Monoclinic TiMoN2 from first principles

The starting structure is that of MoN (P6_3mc), with half of the Mo replaced by Ti in one ordered arrangement.

The geometry is from r2SCAN (VASP, 520 eV cutoff) under symmetry constraints. Values from PBEsol (VASP) and the machine-learned potential PET-OMat-S follow a separate relaxation.

Computing times, on virtual CPUs of a shared server
Method | k-points | One run
r2SCAN (VASP) | 6×6×6 | not given
r2SCAN (GPAW) | 6×6×6 | 20 min on 8 CPUs
PBEsol (VASP) | 6×6×6 | not given
PET-OMat-S | n/a | under 1 s on 1 CPU
One run is the wall time to compute the 16-atom cell from scratch, at fixed geometry with those k-points, plus any analysis of its bands, orbitals and charges, which differs between methods.

The density of states is a broadened average over interpolated bands, and can be 20% or more from the value at the Fermi level itself.

data_TiMoN2
_symmetry_space_group_name_H-M 'Cc'
_symmetry_Int_Tables_number 9
_cell_length_a 5.742
_cell_length_b 10.025
_cell_length_c 5.512
_cell_angle_alpha 90
_cell_angle_beta 90.29
_cell_angle_gamma 90
loop_
_atom_site_label
_atom_site_fract_x
_atom_site_fract_y
_atom_site_fract_z
N1 0.2434 0.0828 0.7484
N2 0.4999 0.6647 0.2554
N3 0.251 0.4154 0.2543
N4 0.0062 0.6666 0.2775
Ti1 0.2405 0.7463 0.0102
Ti2 0.4963 0.5006 0.0075
Mo1 0.4953 0.0126 0.0096
Mo2 0.2674 0.2399 0.0101

At 0 K, PET-OMat-S finds no imaginary vibration at the zone centre.

Property | r2SCAN | PBEsol | PET-OMat-S
Formation energy (eV/atom) | n/a | −1.202 | −1.008
Volume per atom (Å³) | 9.91 | 9.64 | 10.00
Bulk modulus (GPa) | n/a | n/a | 269
Density of states within 0.4 eV of E_F (states/eV per atom) | 0.39 | 0.39 | n/a

It has no band gap in r2SCAN, and the states at the Fermi level are mainly Ti d and Mo d.